Relaxed structures: Hf2N2S

Biaxial strain was applied to Hf2N2S in the (0001) plane. Positive strain is tensile. Indices refer to the conventional cell of the ordered crystal (P63/mmc). The atoms and the rest of the lattice relaxed, so that the only stress is the imposed one.

Hf2N2S (P63/mmc), relaxed in revPBE (SIESTA):
{"group": "P6_3/mmc", "cell": {"a": 3.616, "c": 12.896}, "sites": [["Hf", "4f", "1/3", "2/3", 0.6021], ["N", "4f", "1/3", "2/3", 0.0681], ["S", "2b", 0, 0, 0.25]]}

Hf2N2S (P63/mmc), -1.5% biaxial strain in the (0001) plane, relaxed in PBEsol (VASP):
{"group": "P6_3/mmc", "cell": {"a": 3.504, "c": 12.774}, "sites": [["Hf", "4f", "1/3", "2/3", 0.6033], ["N", "4f", "1/3", "2/3", 0.0675], ["S", "2b", 0, 0, 0.25]]}

Hf2N2S (P63/mmc), -3% biaxial strain in the (0001) plane, relaxed in PBEsol (VASP):
{"group": "P6_3/mmc", "cell": {"a": 3.45, "c": 12.928}, "sites": [["Hf", "4f", "1/3", "2/3", 0.6041], ["N", "4f", "1/3", "2/3", 0.0667], ["S", "2b", 0, 0, 0.25]]}

Hf2N2S (P63/mmc), -4.5% biaxial strain in the (0001) plane, relaxed in PBEsol (VASP):
{"group": "P6_3/mmc", "cell": {"a": 3.397, "c": 13.092}, "sites": [["Hf", "4f", "1/3", "2/3", 0.6051], ["N", "4f", "1/3", "2/3", 0.0658], ["S", "2b", 0, 0, 0.25]]}

Hf2N2S (P63/mmc), -4.5% biaxial strain in the (0001) plane, relaxed in revPBE (SIESTA):
{"group": "P6_3/mmc", "cell": {"a": 3.453, "c": 13.37}, "sites": [["Hf", "4f", "1/3", "2/3", 0.605], ["N", "4f", "1/3", "2/3", 0.0665], ["S", "2b", 0, 0, 0.25]]}

Hf2N2S (P63/mmc), -4.5% biaxial strain in the (0001) plane, other dimensions held, relaxed in PBEsol (VASP):
{"group": "P6_3/mmc", "cell": {"a": 3.397, "c": 12.627}, "sites": [["Hf", "4f", "1/3", "2/3", 0.6056], ["N", "4f", "1/3", "2/3", 0.0669], ["S", "2b", 0, 0, 0.25]]}
